Relaxed structures: Co2AlSi2

In Co2AlSi2, every Co atom was replaced by Pd or Ir. Each began in the structure of Co2AlSi2, and the atoms and the lattice relaxed within its symmetry.

Pd2AlSi2 (P-3m1), held on the lattice of Co2AlSi2, relaxed in PBEsol (Quantum ESPRESSO):
{"group": "P-3m1", "cell": {"a": 3.892, "c": 4.577}, "sites": [["Al", "1a", 0, 0, 0], ["Pd", "2d", "1/3", "2/3", 0.8228], ["Si", "2d", "1/3", "2/3", 0.3448]]}
